Ag3LaGa2O6 (C2/m)

Ag3LaGa2O6 was modelled from AgGaO2 (R-3m) by replacing 33.3% of the Ga by La in an ordered pattern.

How was it computed?
Our DFT code relaxed the cell in HSE06, with our DFT code's soft PAW datasets, plane waves to 420 eV, Gaussian smearing of 0.02 eV. That geometry also served for mBJ (VASP). A copy was also relaxed with r2SCAN (our DFT code) and the machine-learned potential SevenNet-0.

Computing times, on virtual CPUs of a shared AMD EPYC server
Method | k-points | One run
HSE06 (our DFT code) | 6×6×4 | 65 s on 4 CPUs
r2SCAN (our DFT code) | 6×6×4 | 62 s on 1 CPU
mBJ (VASP) | 6×6×4 | not given
M11-L (VASP) | 6×6×4 | not given
revM11 (VASP) | 3×3×2 | not given
SevenNet-0 | n/a | under 1 s on 1 CPU
One run is the wall time to compute the 12-atom cell from scratch, at fixed geometry with those k-points, plus any analysis of its bands, orbitals and charges, which differs between methods.

Where are the atoms?
Monoclinic, C2/m (No. 12), with a = 5.580 Å, b = 9.685 Å, c = 6.494 Å, β = 106.3°
O 4i (0.059, 0, 0.331), 8j (0.137, 0.307, 0.332)
La 2d (0, 1/2, 1/2)
Ga 4h (0, 0.167, 1/2)
Ag 2a (0, 0, 0), 4g (0, 0.315, 0)

La has 6 O at 2.39 to 2.40 Å; Ga has 6 O at 2.03 Å.

What is known of its stability?
At 0 K, PBEsol in our DFT code finds it unstable, with imaginary vibration at the zone centre (down to 40i cm⁻¹).

What does the calculation predict?
Property | HSE06 | r2SCAN | SevenNet-0 | mBJ
Band gap (eV) | 2.25 | 1.40 | n/a | 1.86
Formation energy (eV/atom) | −1.518 | −1.648 | −1.503 | n/a
Volume per atom (Å³) | 14.04 | 13.96 | 14.58 | n/a
Bulk modulus (GPa) | 124 | 126 | 112 | n/a
Harmonic-mean electron mass (m_e) | n/a | 0.400 | n/a | n/a
Shear modulus (GPa) | 39 | 38 | 33 | n/a
Debye temperature from elasticity (K) | 332 | 326 | 308 | n/a

In HSE06 the gap is direct in this ordered cell. revM11 typically makes a semiconductor's gap 4.3 eV too wide. The hybrid revM11 in the program VASP disagrees on the band gap, giving 7.95 eV.